WRuB4 (P-6m2)

The starting structure is a calculated one, made by putting other elements into a structure from the Materials Project or the Crystallography Open Database and relaxing it with the learned potential PET-OMat.

VASP relaxed the cell in r2SCAN, with PBE PAW potentials (B, Ru_pv, W_sv), a 520 eV cutoff, Gaussian smearing of 0.1 eV. A copy was also relaxed with PBEsol (GPAW) and the machine-learned potential PET-MAD-S 1.6.

Computing times, on virtual CPUs of a shared AMD EPYC server
Method | k-points | One run
r2SCAN (VASP) | 15×15×5 | not given
r2SCAN (GPAW) | 15×15×5 | 2 min on 2 CPUs
PBEsol (GPAW) | 15×15×5 | 1.7 min on 2 CPUs
OFR2 (VASP) | 15×15×5 | not given
TM (VASP) | 15×15×5 | not given
HSE06 (VASP) | 14×14×6 | not given
PET-MAD-S 1.6 | n/a | under 1 s on 1 CPU
PBEsol+DMFT (w2dynamics) | 14×14×4 | not given
One run is the wall time to compute the 6-atom cell from scratch, at fixed geometry with those k-points, plus any analysis of its bands, orbitals and charges, which differs between methods. HSE06 (VASP) takes its exact exchange from every second k-point along each axis. DMFT's k-points and times are for primitive cells, which can have fewer atoms, and one run covers its bands and all the iterations of its loop.

The density of states is a broadened average over interpolated bands, and can be 20% or more from the value at the Fermi level itself.

The crystal is hexagonal (P-6m2). Its primitive cell in JSON:
{"lattice_angstrom": [[2.919, 0.0, 0.0], [-1.4595, 2.5279, 0.0], [0.0, 0.0, 7.4873]], "species": ["B", "B", "B", "B", "Ru", "W"], "fractional": [[0.0, 0.0, 0.2998], [0.0, 0.0, 0.7002], [0.3333, 0.6667, 0.2086], [0.3333, 0.6667, 0.7914], [0.3333, 0.6667, 0.5], [0.0, 0.0, 0.0]]}

Property | Method and value
Formation energy (eV/atom) | r2SCAN gives −0.311, PBEsol gives −0.336, PET-MAD-S 1.6 gives −0.360
Volume per atom (Å³) | r2SCAN gives 9.21, PBEsol gives 9.09, PET-MAD-S 1.6 gives 9.15
Bulk modulus (GPa) | PBEsol gives 318, PET-MAD-S 1.6 gives 267
Density of states at E_F (states/eV per atom) | r2SCAN gives 0.31, PBEsol gives 0.32
Shear modulus (GPa) | PBEsol gives 219, PET-MAD-S 1.6 gives 201

It has no band gap in r2SCAN, and the states at the Fermi level are mainly Ru d and W d. It has none in HSE06 either. Dynamical mean-field theory (PBEsol+DMFT in w2dynamics; U = 4.7 eV and J = 0.62 eV on Ru d) describes the paramagnet at 600 K. Such results depend on U and J. The paramagnet is a Fermi liquid. It has a mass enhancement of 1.1 and no large unscreened d moment.

At 0 K, PBEsol finds no imaginary vibration at the zone centre.